La2FeScS6 (P4/mmm)

This crystal was built from Bi2FeAlO6 (Pmm2; itself made from BiFeO3 by substitution) by replacing Bi by La, then replacing Al by Sc, then replacing O by S.

The geometry is from LDA (VASP, 520 eV cutoff) under symmetry constraints.

Computing times, on virtual CPUs of a shared server
Method | k-points | One run
LDA (VASP) | 7×3×7 | 3.4 min on 2 CPUs
One run is the wall time to compute the 10-atom cell from scratch, at fixed geometry with those k-points, plus any analysis of its bands, orbitals and charges, which differs between methods.

A machine-learned potential finds that this structure, once disturbed, distorts and gains at least 230 meV per atom. The density of states is a broadened average over interpolated bands, and can be 20% or more from the value at the Fermi level itself. In a related crystal, the spin moment per atom still moved on a denser k-mesh. The formation energy's elemental references include the S8 molecule. The spins were started parallel, and another order may lie lower.

The crystal is tetragonal (P4/mmm). Its primitive cell in POSCAR format:
La2FeScS6
1.0
4.6724 0 0
0 9.0541 0
0 0 4.6724
S Sc Fe La
6 1 1 2
Direct
0 0 0.0916
0 0.2644 0.5916
0.5 0 0.5916
0 0.5 0.0916
0 0.7356 0.5916
0.5 0.5 0.5916
0 0 0.5916
0 0.5 0.5916
0.5 0.2608 0.0916
0.5 0.7392 0.0916

Formation energy (eV/atom): LDA gives −1.565
Spin moment per atom (μB): LDA gives 0.24
Volume per atom (Å³): LDA gives 19.77
Density of states at E_F (states/eV per atom): LDA gives 0.62

It has no band gap in LDA, and the states at the Fermi level are mainly Fe d. Local-orbital PBE in the program CP2K has no result, as it didn't converge within the allowed steps.